Ca5Ag4Al (P4/mmm)

This crystal was built from Ca5Mg4Al (P4/mmm) by replacing Mg by Ag.

Structure relaxed by r2SCAN in our DFT code. Relaxed separately: the hybrid HSE06 (our DFT code), PBEsol (our DFT code) and the machine-learned potential PET-OMAD-S.

Computing times, on virtual CPUs of a shared AMD EPYC server
Method | k-points | One run
r2SCAN (our DFT code) | 9×9×2 | 77 s on 1 CPU
PBEsol (our DFT code) | 9×9×2 | 47 s on 1 CPU
r2SCAN+SOC (our DFT code) | 9×9×2 | 1.8 min on 2 CPUs
M06-SX (VASP) | 8×8×2 | not given
HSE06 (our DFT code) | 9×9×2 | 1.9 min on 8 CPUs
PET-OMAD-S | n/a | under 1 s on 1 CPU
One run is the wall time to compute the 10-atom cell from scratch, at fixed geometry with those k-points, plus any analysis of its bands, orbitals and charges, which differs between methods. M06-SX (VASP) takes its exact exchange from every second k-point along each axis.

HSE06 tends to make a metal's bands too wide and its moments too large, so a GGA is often nearer to measurement. The density of states is a broadened average over interpolated bands, and can be 20% or more from the value at the Fermi level itself.

Formation energy (eV/atom): r2SCAN gives −0.260, HSE06 gives −0.240, PBEsol gives −0.265, PET-OMAD-S gives −0.268
Volume per atom (Å³): r2SCAN gives 25.16, HSE06 gives 26.21, PBEsol gives 24.26, PET-OMAD-S gives 24.30
Bulk modulus (GPa): r2SCAN gives 41, PBEsol gives 42, PET-OMAD-S gives 40
Density of states at E_F (states/eV per atom): r2SCAN gives 0.66, HSE06 gives 0.56, PBEsol gives 0.69
Shear modulus (GPa): r2SCAN gives 20, PBEsol gives 20, PET-OMAD-S gives 20
Debye temperature from elasticity (K): r2SCAN gives 243, PBEsol gives 241, PET-OMAD-S gives 242
Highest phonon at Γ (cm⁻¹): PBEsol gives 219, PET-OMAD-S gives 215

It has no band gap in r2SCAN. It has none in M06-SX or HSE06 either. r2SCAN-L in the program VASP has no result, as it failed a test of convergence.

At 0 K, PBEsol finds no imaginary vibration at the zone centre, though PET-OMAD-S finds it unstable, with imaginary vibration in a supercell of 40 atoms (down to 66i cm⁻¹).

Tetragonal, P4/mmm (No. 123), with a = 3.632 Å, c = 19.076 Å
Ag 2h (1/2, 1/2, 0.0981), 2h (1/2, 1/2, 0.2974)
Al 1d (1/2, 1/2, 1/2)
Ca 1a (0, 0, 0), 2g (0, 0, 0.1976), 2g (0, 0, 0.3962)